WMoCo2 (P4/mmm)

This crystal was built from WMoRh2 (P4/mmm) by replacing Rh by Ru, then replacing Ru by Co.

VASP relaxed the cell in r2SCAN, with PBE PAW potentials (Co, Mo_sv, W_sv), a 450 eV cutoff, Gaussian smearing of 0.1 eV. That geometry also served for the hybrid HSE06 (VASP). A copy was also relaxed with PBEsol (VASP).

Computing times, on virtual CPUs of a shared Intel Xeon server
Method | k-points | One run
r2SCAN (VASP) | 13×13×5 | 2.5 min on 1 CPU
PBEsol (VASP) | 13×13×5 | 40 s on 1 CPU
rMS-RPBEl (VASP) | 13×13×5 | 4.5 min on 1 CPU
MS2 (VASP) | 13×13×5 | 4.2 min on 1 CPU
HSE06 (VASP) | 12×12×4 | 9.5 min on 16 CPUs
RPA@r2SCAN (VASP) | n/a | 65 min on 16 CPUs
One run is the wall time to compute the 4-atom cell from scratch, at fixed geometry with those k-points, plus any analysis of its bands, orbitals and charges, which differs between methods. HSE06 (VASP) takes its exact exchange from every second k-point along each axis. The RPA's time for a cell covers about twenty starts of its program, on the primitive cell and several k-meshes, which count as one run.

The properties listed below are for a state with no moment on Co. HSE06 tends to make a metal's bands too wide and its moments too large, so a GGA is often nearer to measurement. The density of states is a broadened average over interpolated bands, and can be 20% or more from the value at the Fermi level itself.

Property | r2SCAN | HSE06 | PBEsol
Formation energy (eV/atom) | 0.176 | n/a | 0.006
Volume per atom (Å³) | 12.79 | n/a | 12.61
Bulk modulus (GPa) | 290 | n/a | 295
Density of states at E_F (states/eV per atom) | 0.56 | 0.32 | 0.66
Shear modulus (GPa) | 133 | n/a | 137
Debye temperature from elasticity (K) | 457 | n/a | 462

It has no band gap in r2SCAN, and the states at the Fermi level are mainly Co d and Mo d. It has none in HSE06 either. The machine-learned potential SevenNet-l3i5 disagrees on the shear modulus, giving 72 GPa.

At 0 K, PBEsol finds no imaginary vibration at the zone centre, though the machine-learned potential SevenNet-l3i5 finds it unstable, with imaginary vibration in a supercell of 64 atoms (down to 71i cm⁻¹). In r2SCAN it is unstable against its elements. The RPA's numerical error is about 5 meV per atom in a crystal with a clear gap and 15 in one without, or at times three times that, so it doesn't resolve smaller differences. Its formation energies count from magnetic elements whose own energies can be 0.1 to 0.2 eV per atom off. In RPA@r2SCAN (VASP), at the r2SCAN geometry, this crystal's formation energy from the elements is 0.115 eV/atom.

data_WMoCo2
_symmetry_space_group_name_H-M 'P4/mmm'
_symmetry_Int_Tables_number 123
_cell_length_a 2.64
_cell_length_b 2.64
_cell_length_c 7.342
_cell_angle_alpha 90
_cell_angle_beta 90
_cell_angle_gamma 90
loop_
_atom_site_label
_atom_site_fract_x
_atom_site_fract_y
_atom_site_fract_z
Mo1 0 0 0.5
Co1 0.5 0.5 0.2499
W1 0 0 0